Relaxed structures: BaSi2

Films of BaSi2 with (11-20) faces were cut to different thicknesses. Each has the bulk's composition, and bare surfaces. The in-plane lattice was held at the bulk's, and all atoms relaxed.

The (11-20) surface of BaSi2 (P6/mmm), 4.1 Å film, relaxed in PBEsol:
6
Lattice="4.9946 0 0 0 7.086 0 0 0 15.0455" pbc="T T F"
Ba 0 3.543 6.308
Si 2.497 1.141 6.545
Si 2.497 5.945 6.545
Si 2.497 2.402 8.5
Si 2.497 4.684 8.5
Ba 0 0 8.738
